Cubic Ti8Mo4Ni3Rh from first principles

Ti8Mo4Ni3Rh was modelled from Ti2MoCo (Fm-3m) by replacing Co by Ni, then replacing 25% of the Ni by Rh in an ordered pattern.

How was it computed?
VASP relaxed the cell in r2SCAN, with PBE PAW potentials (Ti_sv, Ni, Mo_sv, Rh_pv), a 450 eV cutoff, Gaussian smearing of 0.1 eV. A copy was also relaxed with PBEsol (VASP) and the machine-learned potential PET-OMat-S.

Computing times, on virtual CPUs of a shared AMD EPYC server
Method | k-points | One run
r2SCAN (VASP) | 5×5×5 | not given
r2SCAN (GPAW) | 5×5×5 | 32 min on 8 CPUs
PBEsol (VASP) | 5×5×5 | not given
MS-PBEl (VASP) | 5×5×5 | not given
PET-OMat-S | n/a | under 1 s on 1 CPU
One run is the wall time to compute the 16-atom cell from scratch, at fixed geometry with those k-points, plus any analysis of its bands, orbitals and charges, which differs between methods.

The properties listed below are for a state with no moment on Ni. The density of states is a broadened average over interpolated bands, and can be 20% or more from the value at the Fermi level itself.

Where are the atoms?
The crystal is cubic (Pm-3m). Its primitive cell in POSCAR format:
Ti8Mo4Ni3Rh
1.0
0 0 6.156
6.156 0 0
0 6.156 0
Ti Rh Ni Mo
8 1 3 4
Direct
0.2496 0.2496 0.2496
0.2496 0.7504 0.7504
0.7504 0.2496 0.7504
0.7504 0.7504 0.2496
0.7504 0.7504 0.7504
0.7504 0.2496 0.2496
0.2496 0.7504 0.2496
0.2496 0.2496 0.7504
0.5 0.5 0.5
0.5 0 0
0 0.5 0
0 0 0.5
0 0 0
0 0.5 0.5
0.5 0 0.5
0.5 0.5 0

What does the calculation predict?
Method | Formation energy (eV/atom) | Volume per atom (Å³) | Bulk modulus (GPa) | Density of states within 0.4 eV of E_F (states/eV per atom)
r2SCAN | −0.351 | 14.58 | n/a | 0.56
PBEsol | −0.355 | 14.20 | n/a | 0.62
PET-OMat-S | −0.336 | 14.72 | 170 | n/a

It has no band gap in r2SCAN, and the states at the Fermi level are mainly Ti d and Ni d.

What is known of its stability?
At 0 K, PET-OMat-S finds no imaginary vibration at the zone centre. Its r2SCAN energy of mixing from Ti2MoNi and Ti2MoRh in the Fm-3m structure is −4 meV/atom.